Relaxed structures: Ti3Al

In Ti3Al, every Al atom was replaced by Ga, In, Pb or Bi. Each began in the structure of Ti3Al, and the atoms and the lattice relaxed within its symmetry.

Ti3Pb (P63/mmc), held on the lattice of Ti3Al, relaxed in PBEsol (VASP):
{"group": "P6_3/mmc", "cell": {"a": 5.681, "c": 4.605}, "sites": [["Pb", "2c", "1/3", "2/3", 0.25], ["Ti", "6h", 0.162, 0.324, 0.75]]}
